Trigonal MgZn5Te6 from first principles

This crystal was derived from MgTe (P63/mmc) by replacing 83.3% of the Mg by Zn in an ordered pattern.

Structure relaxed by r2SCAN in our DFT code. Relaxed separately: PBEsol (our DFT code), r2SCAN+SOC (our DFT code) and OFR2 (VASP).

Computing times, on virtual CPUs of a shared AMD EPYC server
Method | k-points | One run
r2SCAN (our DFT code) | 5×5×5 | 78 s on 1 CPU
r2SCAN (VASP) | 5×5×5 | not given
PBEsol (our DFT code) | 5×5×5 | 42 s on 1 CPU
OFR2 (VASP) | 5×5×5 | not given
r2SCAN+SOC (our DFT code) | 5×5×5 | 98 s on 2 CPUs
HSE06 (our DFT code) | 3×3×3 | 64 s on 2 CPUs
HSE12s (VASP) | 3×3×3 | not given
One run is the wall time to compute the 12-atom cell from scratch, at fixed geometry with those k-points, plus any analysis of its bands, orbitals and charges, which differs between methods.

A machine-learned potential finds that this structure, once disturbed, distorts and gains at least 150 meV per atom. OFR2 is an orbital-free form of r2SCAN, made for metals, which takes the density's Laplacian in place of the kinetic energy density. The density of states is a broadened average over interpolated bands, and can be 20% or more from the value at the Fermi level itself.

The crystal is trigonal (P-31m). Its primitive cell in extended XYZ format, in Å:
12
Lattice="0 0 6.6465 0 7.102 0 -6.1505 -3.551 0" pbc="T T T"
Zn 0 0 0
Zn -4.1 0 0
Zn -2.05 3.551 0
Zn -4.1 0 3.323
Zn -2.05 3.551 3.323
Mg 0 0 3.323
Te 0 2.403 1.639
Te -4.069 2.349 1.639
Te -2.081 -1.202 1.639
Te -4.069 -2.349 5.008
Te -2.081 1.202 5.008
Te 0 4.699 5.008

At 0 K, PBEsol finds no imaginary vibration at the zone centre.

Property | r2SCAN | PBEsol | r2SCAN+SOC | OFR2
Formation energy (eV/atom) | −0.328 | −0.240 | −0.324 | −0.291
Volume per atom (Å³) | 24.19 | 23.39 | 24.24 | 23.50
Bulk modulus (GPa) | n/a | 60 | n/a | n/a
Density of states within 0.4 eV of E_F (states/eV per atom) | 0.30 | 0.33 | 0.25 | 0.32
Shear modulus (GPa) | n/a | 11 | n/a | n/a
Debye temperature from elasticity (K) | n/a | 149 | n/a | n/a

It has no band gap in r2SCAN, and the states at the Fermi level are mainly Te p.